Relaxed structures: InGaAl8As4Sb6

In InGaAl8As4Sb6, every Sb atom was replaced by P or Bi. Each began in the structure of InGaAl8As4Sb6, and the atoms and the lattice relaxed within its symmetry.

InGaAl8As4Sb6 (Pm), relaxed in WC (GPAW):
{"group": "Pm", "cell": {"a": 7.337, "b": 4.25, "c": 17.469, "beta": 97.96}, "sites": [["Al", "1a", 0.0048, 0, 0.0113], ["Al", "1a", 0.1923, 0, 0.5892], ["Al", "1a", 0.3979, 0, 0.1974], ["Al", "1a", 0.8015, 0, 0.4026], ["Al", "1b", 0.301, 0.5, 0.4057], ["Al", "1b", 0.5017, 0.5, 0.0138], ["Al", "1b", 0.7006, 0.5, 0.5866], ["Al", "1b", 0.8989, 0.5, 0.1944], ["As", "1a", 0.1467, 0, 0.4466], ["As", "1a", 0.3502, 0, 0.0551], ["As", "1b", 0.6502, 0.5, 0.4441], ["As", "1b", 0.8503, 0.5, 0.0515], ["Ga", "1b", 0.1005, 0.5, 0.8004], ["In", "1a", 0.6003, 0, 0.797], ["Sb", "1a", 0.5462, 0, 0.6372], ["Sb", "1a", 0.7509, 0, 0.2492], ["Sb", "1a", 0.9642, 0, 0.8575], ["Sb", "1b", 0.0498, 0.5, 0.6473], ["Sb", "1b", 0.2494, 0.5, 0.2521], ["Sb", "1b", 0.4427, 0.5, 0.8608]]}

InGaAl8As4P6 (Pm), relaxed in PBEsol (VASP):
{"group": "Pm", "cell": {"a": 6.844, "b": 3.96, "c": 16.274, "beta": 98.01}, "sites": [["Al", "1a", 0.0019, 0, 0.9969], ["Al", "1a", 0.1989, 0, 0.6034], ["Al", "1a", 0.4009, 0, 0.2054], ["Al", "1a", 0.7991, 0, 0.3949], ["Al", "1b", 0.2981, 0.5, 0.3982], ["Al", "1b", 0.496, 0.5, 0], ["Al", "1b", 0.7036, 0.5, 0.6005], ["Al", "1b", 0.9014, 0.5, 0.2016], ["As", "1a", 0.148, 0, 0.4509], ["As", "1a", 0.3501, 0, 0.0536], ["As", "1b", 0.6513, 0.5, 0.4481], ["As", "1b", 0.8498, 0.5, 0.0485], ["Ga", "1b", 0.0999, 0.5, 0.7999], ["In", "1a", 0.6005, 0, 0.7997], ["P", "1a", 0.5487, 0, 0.6428], ["P", "1a", 0.7509, 0, 0.248], ["P", "1a", 0.9654, 0, 0.8502], ["P", "1b", 0.0511, 0.5, 0.6521], ["P", "1b", 0.2491, 0.5, 0.251], ["P", "1b", 0.4354, 0.5, 0.8542]]}

InGaAl8As4P6 (Pm), relaxed in WC (GPAW):
{"group": "Pm", "cell": {"a": 6.85, "b": 3.964, "c": 16.289, "beta": 98.0}, "sites": [["Al", "1a", 0.0017, 0, 0.9974], ["Al", "1a", 0.199, 0, 0.603], ["Al", "1a", 0.4009, 0, 0.2053], ["Al", "1a", 0.799, 0, 0.395], ["Al", "1b", 0.298, 0.5, 0.398], ["Al", "1b", 0.4965, 0.5, 0.0002], ["Al", "1b", 0.7031, 0.5, 0.6003], ["Al", "1b", 0.9014, 0.5, 0.2019], ["As", "1a", 0.1481, 0, 0.4506], ["As", "1a", 0.3502, 0, 0.0536], ["As", "1b", 0.651, 0.5, 0.448], ["As", "1b", 0.8499, 0.5, 0.0489], ["Ga", "1b", 0.0998, 0.5, 0.7998], ["In", "1a", 0.6004, 0, 0.7996], ["P", "1a", 0.5486, 0, 0.6428], ["P", "1a", 0.7508, 0, 0.2482], ["P", "1a", 0.9639, 0, 0.8509], ["P", "1b", 0.0508, 0.5, 0.6511], ["P", "1b", 0.2492, 0.5, 0.2509], ["P", "1b", 0.4374, 0.5, 0.8545]]}

InGaAl8As4Bi6 (Pm), relaxed in PBEsol (VASP) (doubtful: two programs disagree under PBEsol):
{"group": "Pm", "cell": {"a": 7.465, "b": 4.333, "c": 17.87, "beta": 97.84}, "sites": [["Al", "1a", 0.0065, 0, 0.017], ["Al", "1a", 0.1883, 0, 0.584], ["Al", "1a", 0.3972, 0, 0.1957], ["Al", "1a", 0.8025, 0, 0.4043], ["Al", "1b", 0.3022, 0.5, 0.4077], ["Al", "1b", 0.504, 0.5, 0.0191], ["Al", "1b", 0.6998, 0.5, 0.5814], ["Al", "1b", 0.8985, 0.5, 0.1928], ["As", "1a", 0.1465, 0, 0.4447], ["As", "1a", 0.3508, 0, 0.0561], ["As", "1b", 0.6504, 0.5, 0.4422], ["As", "1b", 0.851, 0.5, 0.0528], ["Bi", "1a", 0.5442, 0, 0.6342], ["Bi", "1a", 0.7513, 0, 0.2499], ["Bi", "1a", 0.9642, 0, 0.8609], ["Bi", "1b", 0.0491, 0.5, 0.646], ["Bi", "1b", 0.2498, 0.5, 0.2528], ["Bi", "1b", 0.4446, 0.5, 0.8639], ["Ga", "1b", 0.0998, 0.5, 0.8], ["In", "1a", 0.5992, 0, 0.7946]]}

InGaAl8As4Bi6 (Pm), relaxed in WC (GPAW):
{"group": "Pm", "cell": {"a": 7.47, "b": 4.33, "c": 17.862, "beta": 97.86}, "sites": [["Al", "1a", 0.006, 0, 0.0162], ["Al", "1a", 0.188, 0, 0.5843], ["Al", "1a", 0.3969, 0, 0.1955], ["Al", "1a", 0.8021, 0, 0.4041], ["Al", "1b", 0.302, 0.5, 0.4076], ["Al", "1b", 0.504, 0.5, 0.0187], ["Al", "1b", 0.6999, 0.5, 0.582], ["Al", "1b", 0.8985, 0.5, 0.1928], ["As", "1a", 0.1462, 0, 0.4448], ["As", "1a", 0.3505, 0, 0.0559], ["As", "1b", 0.6502, 0.5, 0.4426], ["As", "1b", 0.8509, 0.5, 0.0528], ["Bi", "1a", 0.5436, 0, 0.6344], ["Bi", "1a", 0.7508, 0, 0.2497], ["Bi", "1a", 0.9641, 0, 0.8604], ["Bi", "1b", 0.049, 0.5, 0.6464], ["Bi", "1b", 0.2497, 0.5, 0.2528], ["Bi", "1b", 0.4459, 0.5, 0.8637], ["Ga", "1b", 0.1018, 0.5, 0.8004], ["In", "1a", 0.6001, 0, 0.7947]]}

InGaAl8As4Bi6 (Pm), held on the lattice of InGaAl8As4Sb6, relaxed in r2SCAN (VASP):
{"group": "Pm", "cell": {"a": 7.36, "b": 4.26, "c": 17.541, "beta": 97.98}, "sites": [["Al", "1a", 0.006, 0, 0.0161], ["Al", "1a", 0.1872, 0, 0.5845], ["Al", "1a", 0.3969, 0, 0.1957], ["Al", "1a", 0.8017, 0, 0.4038], ["Al", "1b", 0.3019, 0.5, 0.4079], ["Al", "1b", 0.5045, 0.5, 0.0192], ["Al", "1b", 0.7013, 0.5, 0.5819], ["Al", "1b", 0.8991, 0.5, 0.1928], ["As", "1a", 0.1454, 0, 0.4447], ["As", "1a", 0.3505, 0, 0.0559], ["As", "1b", 0.6502, 0.5, 0.4421], ["As", "1b", 0.8513, 0.5, 0.0527], ["Bi", "1a", 0.5429, 0, 0.6328], ["Bi", "1a", 0.7509, 0, 0.2494], ["Bi", "1a", 0.963, 0, 0.8606], ["Bi", "1b", 0.0495, 0.5, 0.6469], ["Bi", "1b", 0.2499, 0.5, 0.2532], ["Bi", "1b", 0.4458, 0.5, 0.8646], ["Ga", "1b", 0.1026, 0.5, 0.8013], ["In", "1a", 0.5992, 0, 0.7938]]}

InGaAl8As4Bi6 (Pm), held on the lattice of InGaAl8As4Sb6, relaxed in PBEsol (VASP):
{"group": "Pm", "cell": {"a": 7.36, "b": 4.251, "c": 17.506, "beta": 98.01}, "sites": [["Al", "1a", 0.0066, 0, 0.0165], ["Al", "1a", 0.1861, 0, 0.584], ["Al", "1a", 0.3966, 0, 0.1956], ["Al", "1a", 0.8016, 0, 0.4034], ["Al", "1b", 0.3031, 0.5, 0.4093], ["Al", "1b", 0.5061, 0.5, 0.0202], ["Al", "1b", 0.7046, 0.5, 0.5818], ["Al", "1b", 0.901, 0.5, 0.1927], ["As", "1a", 0.1448, 0, 0.4439], ["As", "1a", 0.3507, 0, 0.0552], ["As", "1b", 0.6507, 0.5, 0.4415], ["As", "1b", 0.8523, 0.5, 0.0522], ["Bi", "1a", 0.543, 0, 0.6318], ["Bi", "1a", 0.7509, 0, 0.2489], ["Bi", "1a", 0.9586, 0, 0.8606], ["Bi", "1b", 0.0518, 0.5, 0.6483], ["Bi", "1b", 0.2511, 0.5, 0.2542], ["Bi", "1b", 0.445, 0.5, 0.8651], ["Ga", "1b", 0.1005, 0.5, 0.8023], ["In", "1a", 0.5948, 0, 0.7926]]}

InGaAl8As4Bi6 (Pm), held on the lattice of InGaAl8As4Sb6, relaxed in WC (GPAW):
{"group": "Pm", "cell": {"a": 7.338, "b": 4.249, "c": 17.47, "beta": 97.97}, "sites": [["Al", "1a", 0.0053, 0, 0.0164], ["Al", "1a", 0.1845, 0, 0.584], ["Al", "1a", 0.3957, 0, 0.1954], ["Al", "1a", 0.8016, 0, 0.4035], ["Al", "1b", 0.3032, 0.5, 0.4093], ["Al", "1b", 0.5052, 0.5, 0.0203], ["Al", "1b", 0.7037, 0.5, 0.582], ["Al", "1b", 0.9001, 0.5, 0.1928], ["As", "1a", 0.1449, 0, 0.4438], ["As", "1a", 0.3495, 0, 0.055], ["As", "1b", 0.6511, 0.5, 0.4416], ["As", "1b", 0.8513, 0.5, 0.0521], ["Bi", "1a", 0.5417, 0, 0.6317], ["Bi", "1a", 0.7503, 0, 0.2489], ["Bi", "1a", 0.9607, 0, 0.8605], ["Bi", "1b", 0.0512, 0.5, 0.6485], ["Bi", "1b", 0.2507, 0.5, 0.2542], ["Bi", "1b", 0.4486, 0.5, 0.8651], ["Ga", "1b", 0.1035, 0.5, 0.8026], ["In", "1a", 0.597, 0, 0.7923]]}
